Relaxed structures: ZrV2WN2

The Zr and W atoms of ZrV2WN2 were arranged in different patterns on the sites that they share. All patterns used one cell of 24 atoms with 8 of these sites, and the atoms and the lattice relaxed.

ZrV2WN2 (P4mm), relaxed in r2SCAN:
{"group": "P4mm", "cell": {"a": 3.107, "c": 7.373}, "sites": [["N", "1a", 0, 0, 0.6439], ["N", "1b", 0.5, 0.5, 0.3643], ["V", "1a", 0, 0, 0.911], ["V", "1b", 0.5, 0.5, 0.0744], ["W", "1b", 0.5, 0.5, 0.6739], ["Zr", "1a", 0, 0, 0.3324]]}

ZrV2WN2 (P4mm), relaxed in PBEsol:
{"group": "P4mm", "cell": {"a": 3.09, "c": 7.31}, "sites": [["N", "1a", 0, 0, 0.6443], ["N", "1b", 0.5, 0.5, 0.3635], ["V", "1a", 0, 0, 0.9119], ["V", "1b", 0.5, 0.5, 0.0755], ["W", "1b", 0.5, 0.5, 0.6706], ["Zr", "1a", 0, 0, 0.3342]]}

ZrV2WN2 (Pmma), relaxed in r2SCAN:
{"group": "Pmma", "cell": {"a": 4.364, "b": 4.366, "c": 7.455}, "sites": [["N", "2e", 0.25, 0, 0.3549], ["N", "2f", 0.25, 0.5, 0.6287], ["V", "2e", 0.25, 0, 0.081], ["V", "2f", 0.25, 0.5, 0.913], ["W", "2f", 0.25, 0.5, 0.3127], ["Zr", "2e", 0.25, 0, 0.6591]]}

ZrV2WN2 (Pmma), relaxed in PBEsol:
{"group": "Pmma", "cell": {"a": 4.345, "b": 4.345, "c": 7.378}, "sites": [["N", "2e", 0.25, 0, 0.3529], ["N", "2f", 0.25, 0.5, 0.6288], ["V", "2e", 0.25, 0, 0.0808], ["V", "2f", 0.25, 0.5, 0.9131], ["W", "2f", 0.25, 0.5, 0.3162], ["Zr", "2e", 0.25, 0, 0.6575]]}

ZrV2WN2 (P21/m), relaxed in r2SCAN:
{"group": "P2_1/m", "cell": {"a": 6.195, "b": 3.076, "c": 8.03, "beta": 112.01}, "sites": [["N", "2e", 0.039, 0.25, 0.3624], ["N", "2e", 0.4351, 0.75, 0.6427], ["V", "2e", 0.0923, 0.75, 0.9189], ["V", "2e", 0.4268, 0.25, 0.084], ["W", "2e", 0.2146, 0.25, 0.6819], ["Zr", "2e", 0.2879, 0.75, 0.3354]]}

ZrV2WN2 (P21/m), relaxed in PBEsol:
{"group": "P2_1/m", "cell": {"a": 6.166, "b": 3.061, "c": 7.966, "beta": 112.08}, "sites": [["N", "2e", 0.0383, 0.25, 0.3631], ["N", "2e", 0.4375, 0.75, 0.6449], ["V", "2e", 0.0912, 0.75, 0.9182], ["V", "2e", 0.4247, 0.25, 0.0831], ["W", "2e", 0.2149, 0.25, 0.6797], ["Zr", "2e", 0.2888, 0.75, 0.3385]]}

ZrV2WN2 (I-4m2), relaxed in PBEsol:
{"group": "I-4m2", "cell": {"a": 6.143, "c": 14.761}, "sites": [["N", "8i", 0, 0.2366, 0.568], ["N", "8i", 0, 0.2642, 0.0728], ["V", "8i", 0, 0.2441, 0.7089], ["V", "8i", 0, 0.2582, 0.2087], ["W", "8i", 0, 0.2449, 0.4103], ["Zr", "8i", 0, 0.252, 0.919]]}
